Trigonal Ga6AlSb3As4 from first principles

This crystal was modelled from Ga6AlP3As4 (R3m; itself made from GaAs by substitution) by replacing P by Sb.

How was it computed?
Quantum ESPRESSO relaxed the cell in PBEsol, with GBRV 1.5 ultrasoft PBEsol pseudopotentials, cutoffs of 50 Ry for the orbitals and 400 Ry for the density, and Gaussian smearing of 0.02 eV. A copy was also relaxed with the machine-learned potential PET-OMat-S.

Computing times, on virtual CPUs of a shared server
Method | k-points | One run
PBEsol (Quantum ESPRESSO) | 7×7×7 | 11 min on 16 CPUs
SCAN (VASP) | 7×7×7 | not given
PET-OMat-S | n/a | under 1 s on 1 CPU
One run is the wall time to compute the 14-atom cell from scratch, at fixed geometry with those k-points, plus any analysis of its bands, orbitals and charges, which differs between methods.

What does the calculation predict?
Property | Method and value
Formation energy (eV/atom) | PBEsol gives −0.217, PET-OMat-S gives −0.242
Volume per atom (Å³) | PBEsol gives 25.17, PET-OMat-S gives 26.36
Bulk modulus (GPa) | PET-OMat-S gives 52

It has no band gap in PBEsol.

What is known of its stability?
At 0 K, PET-OMat-S finds no imaginary vibration in a supercell of 56 atoms.

Where are the atoms?
The crystal is trigonal (R3m). Its primitive cell in fractional coordinates:
a, b, c = 4.147, 4.147, 23.781 Å; α, β, γ = 95°, 95°, 60°
Al 0.2858 0.2858 0.8573
Sb 0.8247 0.8247 0.4741
Sb 0.1073 0.1073 0.3219
Sb 0.3899 0.3899 0.1697
Ga 0.9977 0.9977 0.9931
Ga 0.5738 0.5738 0.7214
Ga 0.8621 0.8621 0.5863
Ga 0.1444 0.1444 0.4331
Ga 0.4268 0.4268 0.2804
Ga 0.7094 0.7094 0.1282
As 0.963 0.963 0.8889
As 0.2511 0.2511 0.7533
As 0.5391 0.5391 0.6174
As 0.675 0.675 0.0249

Al has 4 As at 2.46 to 2.51 Å.